Relaxed structures: SnGeO4

Films of SnGeO4 with (100) faces were cut to different thicknesses. Each has the bulk's composition, and bare surfaces. Indices refer to the conventional cell of the ordered crystal (Cmmm). On the tetragonal axes of the simpler crystal in which Ge and Sn aren't told apart, (100) is of the type {110}. The in-plane lattice was held at the bulk's, and all atoms relaxed.

The (100) surface of SnGeO4 (Cmmm), 6.5 Å film, relaxed in PBEsol (Quantum ESPRESSO):
12
Lattice="3.0577 0 0 0 6.5615 0 0 0 18.9108" pbc="T T F"
O 1.529 3.281 6.298
Sn 0 3.281 7.509
O 0 1.164 7.783
O 0 5.397 7.783
Ge 1.529 0 8.121
O 1.529 3.281 9.011
O 1.529 0 9.9
Ge 1.529 3.281 10.79
O 0 2.117 11.128
O 0 4.445 11.128
Sn 0 0 11.402
O 1.529 0 12.613

The (100) surface of SnGeO4 (Cmmm), 9.7 Å film, relaxed in PBEsol (Quantum ESPRESSO):
18
Lattice="3.0577 0 0 0 6.5615 0 0 0 22.1362" pbc="T T F"
O 1.529 3.281 6.487
O 0 1.153 7.68
Sn 0 3.281 7.714
O 0 5.408 7.68
Ge 1.529 0 7.919
O 1.529 3.281 9.191
O 1.529 0 9.725
Sn 0 0 11.068
O 0 2.048 11.068
Ge 1.529 3.281 11.068
O 0 4.513 11.068
O 1.529 0 12.412
O 1.529 3.281 12.945
Ge 1.529 0 14.217
Sn 0 3.281 14.422
O 0 1.153 14.456
O 0 5.408 14.456
O 1.529 3.281 15.649

The (100) surface of SnGeO4 (Cmmm), 12.9 Å film, relaxed in PBEsol (Quantum ESPRESSO):
24
Lattice="3.0577 0 0 0 6.5615 0 0 0 25.3617" pbc="T T F"
O 1.529 3.281 6.394
Sn 0 3.281 7.616
O 0 1.155 7.731
O 0 5.406 7.731
Ge 1.529 0 8.007
O 1.529 3.281 9.095
O 1.529 0 9.805
Ge 1.529 3.281 10.934
O 0 2.067 11.028
O 0 4.494 11.028
Sn 0 0 11.188
O 1.529 0 12.496
O 1.529 3.281 12.865
Sn 0 3.281 14.174
O 0 1.213 14.334
O 0 5.348 14.334
Ge 1.529 0 14.428
O 1.529 3.281 15.556
O 1.529 0 16.267
Ge 1.529 3.281 17.355
O 0 2.125 17.631
O 0 4.436 17.631
Sn 0 0 17.746
O 1.529 0 18.968
